Monoclinic ZrNbNi2Ge2 from first principles

The starting structure is that of ZrNbRu2Si2 (Pm), with Ru replaced by Ni, and Si replaced by Ge.

Method
VASP relaxed the atoms and the lattice in PBE, with PBE PAW potentials (Ni_pv, Ge_d, Zr_sv, Nb_pv), a 520 eV cutoff, Gaussian smearing of 0.1 eV and 4×7×3 k-points along the computed cell's own vectors. The spins are collinear and spin–orbit coupling is left out, so no moment has an orbital part. An atom's moment is the part within a sphere round it, so the atoms' moments needn't add up to the cell's.

Computing times, on virtual CPUs of a shared server
Method | k-points | Work | Runs | Total CPU time
PBE (VASP) | 4×7×3 | 1 cell of 18 atoms, relaxed | 6 | 7.7 h
A total includes any relaxation, mostly from another method's geometry, and further runs for band edges, spin states, other properties or references, whose cells and meshes can differ.

The PBE formation energy is against the pure elements, each relaxed by the same method, and has no fitted corrections. In a test on known compounds, such values lay typically 0.05 eV per atom from measured enthalpies, and over 0.18 in one case of ten. It doesn't show whether the crystal is stable against other compounds.

Structure
The crystal is monoclinic (Pm). Its 18-atom cell in extended XYZ format, in Å:
18
Lattice="6.4703 0 -0.0009 0 3.8156 0 -0.0754 0 11.0333" pbc="T T T"
Ni 4.838 0 11.025
Ni 1.613 0 5.485
Ni 3.985 0 4.131
Ni 0.698 0 9.648
Ni 0.825 0 1.401
Ni 3.962 0 6.925
Ge 6.387 0 3.683
Ge 3.13 0 9.267
Ge 3.281 0 1.799
Ge 6.388 0 7.276
Ge 0.074 1.908 0.078
Ge 3.279 1.908 5.518
Zr 1.792 1.908 7.81
Zr 1.84 1.908 3.186
Zr 5.034 1.908 8.746
Nb 2.727 1.908 0.01
Nb 5.894 1.908 5.485
Nb 5.082 1.908 2.3

Spin moments in μB, in the same order of atoms:
PBE: 0.00 0.00 0.00 0.00 0.00 0.00 0.00 0.00 0.00 0.00 0.00 0.00 0.00 0.00 0.00 0.00 0.00 0.00

Results
Property | Method and value
Net spin moment of the 18-atom cell | PBE gives 0.00 μB
Formation energy | PBE gives −0.590 eV/atom
Volume | PBE gives 15.13 Å³ per atom

In PBE the state given has no atom with a moment of 0.1 μB or more, and no gap or one of under 0.1 eV. Its spins started with sizes of 1.5 μB on Ni. The crystal was first relaxed from a start with parallel spins, and two other patterns of signs were then tried at that geometry. Both ended with much the same moments as the first. An order that wasn't tried may lie lower. The relaxation kept the symmetry of the atoms and their starting spins. Any distortions of under 0.02 Å were then averaged out.